Orthorhombic TaNbO4 from first principles

The starting structure is that of NbO2 (P4_2/mnm), with 1/2 of the Nb replaced by Ta in one ordered arrangement.

Method
The geometry is from r2SCAN (VASP, 520 eV cutoff) under symmetry constraints. Values from PBEsol (VASP) and the machine-learned potential SevenNet-0 follow a separate relaxation.

Computing times, on virtual CPUs of a shared server
Method | k-points | One run
r2SCAN (VASP) | 11×4×4 | not given
r2SCAN (GPAW) | 11×4×4 | 8.9 min on 8 CPUs
PBEsol (VASP) | 11×4×4 | not given
LAK (VASP) | 11×4×4 | not given
SevenNet-0 | n/a | under 1 s on 1 CPU
One run is the wall time to compute the 12-atom cell from scratch, at fixed geometry with those k-points, plus any analysis of its bands, orbitals and charges, which differs between methods.

A machine-learned potential finds that this structure, once disturbed, distorts and gains at least 15 meV per atom. The density of states is a broadened average over interpolated bands, and can be 20% or more from the value at the Fermi level itself.

Structure
data_TaNbO4
_symmetry_space_group_name_H-M 'Pmmm'
_symmetry_Int_Tables_number 47
_cell_length_a 2.883
_cell_length_b 7.003
_cell_length_c 7.005
_cell_angle_alpha 90
_cell_angle_beta 90
_cell_angle_gamma 90
loop_
_atom_site_label
_atom_site_fract_x
_atom_site_fract_y
_atom_site_fract_z
O1 0 0 0.2912
O2 0.5 0.2863 0.5
O3 0 0.5 0.2176
O4 0.5 0.2145 0
Nb1 0 0 0
Nb2 0.5 0.5 0
Ta1 0.5 0 0.5
Ta2 0 0.5 0.5

Properties
Property | r2SCAN | PBEsol | SevenNet-0
Formation energy (eV/atom) | −2.823 | −2.670 | −2.549
Volume per atom (Å³) | 11.79 | 11.67 | 12.12
Bulk modulus (GPa) | n/a | 262 | 219
Density of states within 0.4 eV of E_F (states/eV per atom) | 0.37 | 0.42 | n/a
Shear modulus (GPa) | n/a | 103 | 69
Debye temperature from elasticity (K) | n/a | 527 | 438

It has no band gap in r2SCAN, and the states at the Fermi level are mainly Nb d and Ta d.

Stability
At 0 K, SevenNet-0 finds it unstable, with imaginary vibration in a supercell of 48 atoms (down to 76i cm⁻¹).